Relaxed structures: FeAs2

In FeAs2, every As atom was replaced by P or Sb. Each began in the structure of FeAs2, and the atoms and the lattice relaxed within its symmetry.

FeAs2 (Pnnm), relaxed in PBE (GPAW):
{"group": "Pnnm", "cell": {"a": 5.315, "b": 6.002, "c": 2.891}, "sites": [["As", "4g", 0.1786, 0.361, 0], ["Fe", "2a", 0, 0, 0]]}

FeP2 (Pnnm), relaxed in PBE (GPAW):
{"group": "Pnnm", "cell": {"a": 4.976, "b": 5.661, "c": 2.73}, "sites": [["Fe", "2a", 0, 0, 0], ["P", "4g", 0.1702, 0.3678, 0]]}

FeSb2 (Pnnm), spin-polarized, relaxed in PBE (GPAW):
{"group": "Pnnm", "cell": {"a": 5.756, "b": 6.504, "c": 3.305}, "sites": [["Fe", "2a", 0, 0, 0], ["Sb", "4g", 0.1975, 0.3552, 0]]}
